HfTaSi3Ge (Cm)

This crystal was modelled from HfTiSi4 (Amm2; itself made from TiSi2 by substitution) by replacing 25% of the Si by Ge in an ordered pattern, then replacing Ti by Ta.

How was it computed?
r2SCAN: meta-GGA DFT (VASP), gave the structure
PBEsol: plane-wave DFT (VASP), relaxed for itself
PET-OMat-S: machine-learned potential, relaxed for itself

Computing times, on virtual CPUs of a shared Intel Xeon server
Method | k-points | One run
r2SCAN (VASP) | 6×6×4 | not given
r2SCAN (GPAW) | 6×6×4 | 3 min on 8 CPUs
PBEsol (VASP) | 6×6×4 | not given
revTPSS (VASP) | 6×6×4 | not given
PET-OMat-S | n/a | under 1 s on 1 CPU
One run is the wall time to compute the 12-atom cell from scratch, at fixed geometry with those k-points, plus any analysis of its bands, orbitals and charges, which differs between methods.

The density of states is a broadened average over interpolated bands, and can be 20% or more from the value at the Fermi level itself.

Where are the atoms?
The crystal is monoclinic (Cm). Its primitive cell in extended XYZ format, in Å:
12
Lattice="3.6263 3.6303 -0.0021 -3.6263 3.6303 -0.0021 0 -1.8191 7.2527" pbc="T T T"
Si -1.813 3.637 6.512
Si -0.028 5.445 0.866
Si 0.028 1.815 0.869
Si -1.813 1.809 3.577
Si -0.006 -0.001 3.571
Si 0.006 3.629 3.569
Ge 1.813 3.615 6.473
Ge 1.813 1.816 3.583
Ta -1.813 3.586 1.564
Ta 1.813 3.673 1.551
Hf 0.024 5.442 5.676
Hf -0.024 1.812 5.678

What does the calculation predict?
Method | Formation energy (eV/atom) | Volume per atom (Å³) | Bulk modulus (GPa) | Density of states within 0.4 eV of E_F (states/eV per atom)
r2SCAN | −0.341 | 15.91 | n/a | 0.38
PBEsol | −0.450 | 15.65 | n/a | 0.40
PET-OMat-S | −0.372 | 16.13 | 136 | n/a

It has no band gap in r2SCAN, and the states at the Fermi level are mainly Ta d and Hf d.

What is known of its stability?
At 0 K, PET-OMat-S finds no imaginary vibration in a supercell of 48 atoms.